Crystal record: Au8Ag3Ga2 (Cmmm)

The starting structure is a calculated one from the Alexandria database (agm005627661).

r2SCAN: meta-GGA DFT (our DFT code), gave the structure
PBEsol: plane-wave DFT (our DFT code), relaxed for itself
PET-OMat-S: machine-learned potential, relaxed for itself

Computing times, on virtual CPUs of a shared AMD EPYC server
Method | k-points | One run
r2SCAN (our DFT code) | 5×9×5 | 2.3 min on 1 CPU
r2SCAN (VASP) | 5×9×5 | not given
PBEsol (our DFT code) | 5×9×5 | 77 s on 1 CPU
HSE06 (our DFT code) | 5×9×5 | 57 s on 16 CPUs
PET-OMat-S | n/a | under 1 s on 1 CPU
One run is the wall time to compute the 13-atom cell from scratch, at fixed geometry with those k-points, plus any analysis of its bands, orbitals and charges, which differs between methods.

The density of states is a broadened average over interpolated bands, and can be 20% or more from the value at the Fermi level itself.

data_Au8Ag3Ga2
_symmetry_space_group_name_H-M 'Cmmm'
_symmetry_Int_Tables_number 65
_cell_length_a 7.831
_cell_length_b 15.586
_cell_length_c 4.004
_cell_angle_alpha 90
_cell_angle_beta 90
_cell_angle_gamma 90
loop_
_atom_site_label
_atom_site_fract_x
_atom_site_fract_y
_atom_site_fract_z
Ga1 0 0.2467 0
Ag1 0 0 0
Ag2 0.2805 0 0.5
Au1 0.2547 0.1346 0
Au2 0 0.1348 0.5
Au3 0 0.355 0.5

At 0 K, PBEsol finds no imaginary vibration at the zone centre.

Property | r2SCAN | PBEsol | PET-OMat-S
Formation energy (eV/atom) | −0.063 | −0.045 | −0.082
Volume per atom (Å³) | 18.80 | 18.29 | 19.36
Bulk modulus (GPa) | n/a | 121 | 93
Density of states within 0.4 eV of E_F (states/eV per atom) | 0.30 | 0.30 | n/a
Shear modulus (GPa) | n/a | 24 | 20
Debye temperature from elasticity (K) | n/a | 166 | 154
Highest phonon at Γ (cm⁻¹) | n/a | 206 | 187

It has no band gap in r2SCAN. It has none in HSE06 either.